Relaxed structures: Ba2UCuO6

In Ba2UCuO6, every Cu atom was replaced by Cr, Co or Ni. Each began in the structure of Ba2UCuO6, and the atoms and the lattice relaxed within its symmetry.

Ba2UCrO6 (Fm-3m), spin-polarized, relaxed in r2SCAN:
{"group": "Fm-3m", "cell": {"a": 8.313}, "sites": [["Ba", "8c", 0.25, 0.25, 0.25], ["Cr", "4b", 0, 0, 0.5], ["O", "24e", 0, 0, 0.2582], ["U", "4a", 0, 0, 0]]}
